Crystal record: MgHg3S2Se2 (R-3m)

This crystal was built from MgPb3S2Se2 (R-3m; itself made from PbSe by substitution) by replacing Pb by Hg.

Method
Structure relaxed by r2SCAN in our DFT code. Also run on that structure: the hybrid HSE06 (our DFT code). Relaxed separately: PBEsol (our DFT code) and the machine-learned potential SevenNet-l3i5.

Computing times, on virtual CPUs of a shared AMD EPYC server
Method | k-points | One run
r2SCAN (our DFT code) | 10×10×10 | 2.3 min on 1 CPU
r2SCAN (VASP) | 10×10×10 | not given
PBEsol (our DFT code) | 10×10×10 | 88 s on 1 CPU
TM (VASP) | 10×10×10 | not given
r2SCAN+rVV10 (our DFT code) | 10×10×10 | 1.7 min on 1 CPU
HSE06 (our DFT code) | 10×10×10 | 82 s on 16 CPUs
SevenNet-l3i5 | n/a | under 1 s on 1 CPU
One run is the wall time to compute the 8-atom cell from scratch, at fixed geometry with those k-points, plus any analysis of its bands, orbitals and charges, which differs between methods.

A machine-learned potential finds that this structure, once disturbed, distorts and gains at least 119 meV per atom. The formation energy's elemental references include the S8 molecule. HSE06 tends to make a metal's bands too wide and its moments too large, so a GGA is often nearer to measurement. The density of states is a broadened average over interpolated bands, and can be 20% or more from the value at the Fermi level itself.

Structure
The crystal is trigonal (R-3m). Its primitive cell in extended XYZ format, in Å:
8
Lattice="-1.9584 3.392 0 1.9584 3.392 0 -1.9584 -1.1307 -12.9959" pbc="T T T"
Mg 0 0 0
S -1.958 1.131 -11.585
S 0 4.523 -1.411
Se 0 2.261 -8.225
Se -1.958 3.392 -4.771
Hg -1.958 3.392 -9.942
Hg -1.958 1.131 -6.498
Hg 0 2.261 -3.054

Properties
Formation energy (eV/atom): r2SCAN gives −0.449, PBEsol gives −0.400, SevenNet-l3i5 gives −0.324
Volume per atom (Å³): r2SCAN gives 21.58, PBEsol gives 20.95, SevenNet-l3i5 gives 22.22
Density of states at E_F (states/eV per atom): r2SCAN gives 0.38, HSE06 gives 0.25, PBEsol gives 0.41

It has no band gap in r2SCAN. It has none in HSE06 either.

Stability
At 0 K, SevenNet-l3i5 finds it unstable, with imaginary vibration at the zone centre (down to 61i cm⁻¹).